Relaxed structures: HfGeTi2O8

The amount of N in HfGeTi2O8 was varied, by putting it in place of one O atom (next to 1 Hf and 1 Ti) in cells of 36 and 12 atoms. In each cell the atoms and the lattice relaxed.

HfGeTi2O8 (P3), relaxed in r2SCAN (VASP):
{"group": "P3", "cell": {"a": 5.922, "c": 9.691}, "sites": [["Ge", "1c", "2/3", "1/3", 0.4323], ["Hf", "1a", 0, 0, 0.5572], ["O", "1a", 0, 0, 0.7569], ["O", "1c", "2/3", "1/3", 0.253], ["O", "3d", 0.334, 0.1674, 0.0046], ["O", "3d", 0.3512, 0.2148, 0.4922], ["Ti", "1a", 0, 0, 0.9432], ["Ti", "1c", "2/3", "1/3", 0.0672]]}

N substituting for O (next to 1 Hf and 1 Ti) in HfGeTi2O8 (P3), 4.17% N, spin-polarized, relaxed in r2SCAN (VASP):
{"group": "R3", "cell": {"a": 10.277, "c": 29.165}, "sites": [["Ge", "9b", 0.0029, 0.6675, 0.8105], ["Hf", "3a", 0, 0, 0.1874], ["Hf", "3a", 0, 0, 0.5163], ["Hf", "3a", 0, 0, 0.8511], ["N", "3a", 0, 0, 0.586], ["O", "3a", 0, 0, 0.2538], ["O", "3a", 0, 0, 0.9174], ["O", "9b", 0.0006, 0.6758, 0.0843], ["O", "9b", 0.0014, 0.8341, 0.9998], ["O", "9b", 0.0239, 0.8365, 0.1658], ["O", "9b", 0.0251, 0.8358, 0.496], ["O", "9b", 0.0258, 0.8377, 0.8294], ["O", "9b", 0.1646, 0.6667, 0.3362], ["O", "9b", 0.1673, 0.1659, 0.3362], ["Ti", "3a", 0, 0, 0.3157], ["Ti", "3a", 0, 0, 0.6507], ["Ti", "3a", 0, 0, 0.9794], ["Ti", "9b", 0.0014, 0.6701, 0.0226]]}

N substituting for O (next to 1 Hf and 1 Ti) in HfGeTi2O8 (P3), 4.17% N, spin-polarized, relaxed in PBEsol (Quantum ESPRESSO):
{"group": "R3", "cell": {"a": 10.261, "c": 29.148}, "sites": [["Ge", "9b", 0.0025, 0.6677, 0.8105], ["Hf", "3a", 0, 0, 0.1871], ["Hf", "3a", 0, 0, 0.5166], ["Hf", "3a", 0, 0, 0.8515], ["N", "3a", 0, 0, 0.5864], ["O", "3a", 0, 0, 0.2538], ["O", "3a", 0, 0, 0.9181], ["O", "9b", 0.0002, 0.6733, 0.084], ["O", "9b", 0.0016, 0.8343, 0.0003], ["O", "9b", 0.0302, 0.8395, 0.1653], ["O", "9b", 0.0316, 0.8388, 0.4964], ["O", "9b", 0.0324, 0.841, 0.8297], ["O", "9b", 0.1643, 0.6668, 0.3357], ["O", "9b", 0.1674, 0.1657, 0.3359], ["Ti", "3a", 0, 0, 0.3155], ["Ti", "3a", 0, 0, 0.6505], ["Ti", "3a", 0, 0, 0.9799], ["Ti", "9b", 0.0015, 0.6697, 0.0224]]}

N substituting for O (next to 1 Hf and 1 Ti) in HfGeTi2O8 (P3), 12.5% N, spin-polarized, relaxed in r2SCAN (VASP):
12
Lattice="5.9738 0 0 -2.9869 5.1734 0 0 0 9.797" pbc="T T T"
O -1.48 2.595 0.064
O 1.479 2.594 0.064
O 0.001 5.158 0.064
Ti 0 3.449 0.669
O 0 3.449 2.471
Ge 0 3.449 4.21
O -1.411 2.631 4.792
O 1.414 2.636 4.792
O -0.003 5.08 4.792
Hf 2.987 1.724 5.406
N 2.987 1.724 7.439
Ti 2.987 1.724 9.323

N substituting for O (next to 1 Hf and 1 Ti) in HfGeTi2O8 (P3), 12.5% N, spin-polarized, relaxed in PBEsol (Quantum ESPRESSO):
12
Lattice="5.9833 0 0 -2.9916 5.1817 0 0 0 9.7622" pbc="T T T"
O -1.479 2.6 0.054
O 1.48 2.6 0.054
O 0 5.163 0.054
Ti 0 3.454 0.651
O 0 3.454 2.449
Ge 0 3.454 4.193
O -1.413 2.637 4.781
O 1.414 2.639 4.781
O -0.001 5.087 4.781
Hf 2.992 1.727 5.4
N 2.992 1.727 7.433
Ti 2.992 1.727 9.299
